Cubic Cr2FeAl from first principles

The starting structure is a calculated one from the Open Quantum Materials Database.

PBEsol: plane-wave DFT (our DFT code), gave the structure
SevenNet-0: machine-learned potential, relaxed for itself

Computing times, on virtual CPUs of a shared AMD EPYC server
Method | k-points | One run
PBEsol (our DFT code) | 12×12×12 | 32 s on 1 CPU
mBEEF (VASP) | 12×12×12 | not given
r2SCAN (VASP) | 12×12×12 | not given
SevenNet-0 | n/a | under 1 s on 1 CPU
PBEsol+DMFT (w2dynamics) | 10×10×10 | not given
One run is the wall time to compute the 4-atom cell from scratch, at fixed geometry with those k-points, plus any analysis of its bands, orbitals and charges, which differs between methods. DMFT's k-points and times are for primitive cells, which can have fewer atoms, and one run covers its bands and all the iterations of its loop.

Bulk Cr2FeAl was computed with parallel spins. At its relaxed geometry under PBEsol, one antiparallel start ends about 20 meV per magnetic atom higher, and no other order was tried.

data_Cr2FeAl
_symmetry_space_group_name_H-M 'F-43m'
_symmetry_Int_Tables_number 216
_cell_length_a 5.685
_cell_length_b 5.685
_cell_length_c 5.685
_cell_angle_alpha 90
_cell_angle_beta 90
_cell_angle_gamma 90
loop_
_atom_site_label
_atom_site_fract_x
_atom_site_fract_y
_atom_site_fract_z
Al1 0.25 0.25 0.75
Cr1 0 0 0
Cr2 0.25 0.25 0.25
Fe1 0 0 0.5

At 0 K, PBEsol finds no imaginary vibration at the zone centre.

Formation energy (eV/atom): SevenNet-0 gives −0.166
Volume per atom (Å³): SevenNet-0 gives 11.95
Bulk modulus (GPa): SevenNet-0 gives 160

The hybrid HSE06 in our DFT code has no result, as its electronic state failed the program's own checks. The hybrid HSE03 in our DFT code has no result, as its electronic state failed the program's own checks. Dynamical mean-field theory (PBEsol+DMFT in w2dynamics; U = 4.5 eV and J = 0.7 eV on Cr d; U = 6.6 eV and J = 0.82 eV on Fe d) describes the paramagnet at 600 K. Such results depend on U and J. The paramagnet is a Fermi liquid. It has a mass enhancement of 1.6 and no large unscreened d moment.